Trigonal Hf4Sn2CN from first principles

This crystal was modelled from Ti4Sn2CN (P-3m1; itself made from Ti2AlC by substitution) by replacing Ti by Hf.

Quantum ESPRESSO relaxed the cell in PBEsol, with GBRV 1.5 ultrasoft PBEsol pseudopotentials, cutoffs of 60 Ry for the orbitals and 480 Ry for the density, and Gaussian smearing of 0.1 eV. A copy was also relaxed with the machine-learned potential PET-OMat-S.

Computing times, on virtual CPUs of a shared server
Method | k-points | One run
PBEsol (Quantum ESPRESSO) | 14×14×3 | 2.7 min on 8 CPUs
SCAN (VASP) | 14×14×3 | not given
PET-OMat-S | n/a | under 1 s on 1 CPU
One run is the wall time to compute the 8-atom cell from scratch, at fixed geometry with those k-points, plus any analysis of its bands, orbitals and charges, which differs between methods.

The density of states is a broadened average over interpolated bands, and can be 20% or more from the value at the Fermi level itself. The formation energy's elemental references include diamond-cubic C.

data_Hf4Sn2CN
_symmetry_space_group_name_H-M 'P-3m1'
_symmetry_Int_Tables_number 164
_cell_length_a 3.269
_cell_length_b 3.269
_cell_length_c 14.379
_cell_angle_alpha 90
_cell_angle_beta 90
_cell_angle_gamma 120
loop_
_atom_site_label
_atom_site_fract_x
_atom_site_fract_y
_atom_site_fract_z
C1 0 0 0
N1 0 0 0.5
Hf1 0.3333 0.6667 0.0861
Hf2 0.3333 0.6667 0.4152
Sn1 0.6667 0.3333 0.2515

At 0 K, PET-OMat-S finds no imaginary vibration in a supercell of 32 atoms.

Property | PBEsol | PET-OMat-S
Formation energy (eV/atom) | −1.022 | −0.940
Volume per atom (Å³) | 16.63 | 17.16
Bulk modulus (GPa) | n/a | 144
Density of states at E_F (states/eV per atom) | 0.35 | n/a

It has no band gap in PBEsol, and the states at the Fermi level are mainly Hf d.